Ca2Zn3CdGa2Al2 (C2)

Ca2Zn3CdGa2Al2 was derived from CaZn2GaAl (Imm2) by replacing 25% of the Zn by Cd in an ordered pattern.

We optimised the atoms and lattice with plane-wave r2SCAN, keeping the symmetry. For comparison we relaxed it with PBEsol and the machine-learned potential PET-OMat-S.

Computing times, on virtual CPUs of a shared AMD EPYC server
Method | k-points | One run
r2SCAN | 6×6×6 | 2.8 min on 1 CPU
PBEsol | 6×6×6 | 99 s on 1 CPU
r2SCAN+D3(BJ)-ATM | 6×6×6 | 4 min on 4 CPUs
PET-OMat-S | n/a | under 1 s on 1 CPU
One run is the wall time to compute the 10-atom cell from scratch, at fixed geometry with those k-points, plus any analysis of its bands, orbitals and charges, which differs between methods.

The density of states is a broadened average over interpolated bands, and can be 20% or more from the value at the Fermi level itself.

The crystal is monoclinic (C2). Its primitive cell in fractional coordinates:
a, b, c = 5.87, 5.922, 6.4 Å; α, β, γ = 89.54°, 117.3°, 91°
Al 0.9948 0.7666 0.5033
Al 0.5085 0.2334 0.5033
Ca 0.9972 0 0.9943
Ca 0.4917 0.5 0.9835
Cd 0.1131 0.5 0.2262
Zn 0.6089 0 0.2178
Zn 0.5147 0.766 0.5136
Zn 0.9989 0.234 0.5136
Ga 0.3927 0 0.7855
Ga 0.8815 0.5 0.763

Property | Method and value
Formation energy (eV/atom) | r2SCAN gives −0.344, PBEsol gives −0.309, PET-OMat-S gives −0.288
Volume per atom (Å³) | r2SCAN gives 19.77, PBEsol gives 19.37, PET-OMat-S gives 20.44
Bulk modulus (GPa) | PBEsol gives 64, PET-OMat-S gives 53
Density of states within 0.4 eV of E_F (states/eV per atom) | r2SCAN gives 0.32, PBEsol gives 0.34
Shear modulus (GPa) | PBEsol gives 33, PET-OMat-S gives 28
Debye temperature from elasticity (K) | PBEsol gives 315, PET-OMat-S gives 294

It has no band gap in r2SCAN.

At 0 K, r2SCAN finds no imaginary vibration at the zone centre. Its r2SCAN energy of mixing from CaZn2GaAl and CaCd2GaAl in the Imm2 structure is +13 meV/atom.